Crystal record: Pd3Ni5 (P4/mmm)

Pd3Ni5 was derived from Pt3Ni5 (P4/mmm) by replacing Pt by Pd.

Structure relaxed by PBEsol in the program VASP. Also run on that structure: r2SCAN (Quantum ESPRESSO). Relaxed separately: the machine-learned potential PET-OMat-S.

Computing times, on virtual CPUs of a shared Intel Xeon server
Method | k-points | One run
PBEsol (VASP) | 13×13×3 | not given
r2SCAN (Quantum ESPRESSO) | 13×13×3 | 36 min on 16 CPUs
PET-OMat-S | n/a | under 1 s on 1 CPU
PBEsol+DMFT (w2dynamics) | 16×16×4 | not given
One run is the wall time to compute the 8-atom cell from scratch, at fixed geometry with those k-points, plus any analysis of its bands, orbitals and charges, which differs between methods. DMFT's k-points and times are for primitive cells, which can have fewer atoms, and one run covers its bands and all the iterations of its loop.

The anisotropy is the energy with the spins across an axis, as a mean over such directions, less that with them along it. Here that axis is the crystal's main axis of symmetry. It is the spin-orbit part alone, with no dipolar or shape energy, for a perfectly ordered crystal at 0 K, from the magnetic force theorem on a finer k-mesh than the one listed (in the first method, 25×25×5). In tests on 17 metals, PBEsol gave the measured sign for 16, but came within a factor of two for only 10. The spins were started parallel, and another order may lie lower.

The crystal is tetragonal (P4/mmm). Its primitive cell in fractional coordinates:
a, b, c = 2.628, 2.628, 13.98 Å; α, β, γ = 90°, 90°, 90°
Ni 0 0 0
Ni 0 0 0.2596
Ni 0 0 0.7404
Ni 0.5 0.5 0.3697
Ni 0.5 0.5 0.6303
Pd 0 0 0.5
Pd 0.5 0.5 0.1296
Pd 0.5 0.5 0.8704

At 0 K, PET-OMat-S finds no imaginary vibration at the zone centre. In PBEsol it is unstable against its elements.

Method | Formation energy (eV/atom) | Spin moment per atom (μB) | Volume per atom (Å³) | Magnetocrystalline anisotropy (positive for an easy axis), in meV/atom
PBEsol | 0.040 | 0.55 | 12.06 | 0.009
PET-OMat-S | 0.027 | n/a | 12.59 | n/a
r2SCAN | n/a | 0.59 | n/a | n/a

It has no band gap in PBEsol, and the states at the Fermi level are mainly Ni d and Pd d. Dynamical mean-field theory (PBEsol+DMFT in w2dynamics; U = 8.5 eV and J = 0.93 eV on Ni d; U = 5.1 eV and J = 0.7 eV on Pd d) describes the paramagnet at 600 K. Such results depend on U and J. The paramagnet is a Fermi liquid. It has a mass enhancement of 2.7 and no large unscreened d moment.